Relaxed structures: NaCl

Films of NaCl with (110) faces were cut to different thicknesses. Each has the bulk's composition, and bare surfaces. The in-plane lattice was held at the bulk's, and all atoms relaxed.

The (110) surface of NaCl (Fm-3m), 4.0 Å film, relaxed in PBE (VASP):
4
Lattice="4.0195 0 0 0 5.6845 0 0 0 15.0098" pbc="T T F"
Cl 2.01 0 6.462
Na 2.01 2.842 6.817
Na 0 0 8.193
Cl 0 2.842 8.548

The (110) surface of NaCl (Fm-3m), 6.0 Å film, relaxed in PBE (VASP):
6
Lattice="4.0195 0 0 0 5.6845 0 0 0 17.0195" pbc="T T F"
Cl 2.01 0 6.509
Na 2.01 2.842 6.649
Na 0 0 8.51
Cl 0 2.842 8.51
Na 2.01 2.842 10.371
Cl 2.01 0 10.511

The (110) surface of NaCl (Fm-3m), 8.0 Å film, relaxed in PBE (VASP):
8
Lattice="4.0195 0 0 0 5.6845 0 0 0 19.0293" pbc="T T F"
Cl 2.01 0 6.47
Na 2.01 2.842 6.714
Na 0 0 8.354
Cl 0 2.842 8.532
Cl 2.01 0 10.497
Na 2.01 2.842 10.675
Na 0 0 12.316
Cl 0 2.842 12.56

The (110) surface of NaCl (Fm-3m), 10.0 Å film, relaxed in PBE (VASP):
10
Lattice="4.0195 0 0 0 5.6845 0 0 0 21.0391" pbc="T T F"
Cl 2.01 0 6.494
Na 2.01 2.842 6.678
Na 0 0 8.421
Cl 0 2.842 8.506
Cl 2.01 0 10.52
Na 2.01 2.842 10.52
Cl 0 2.842 12.533
Na 0 0 12.618
Na 2.01 2.842 14.361
Cl 2.01 0 14.545
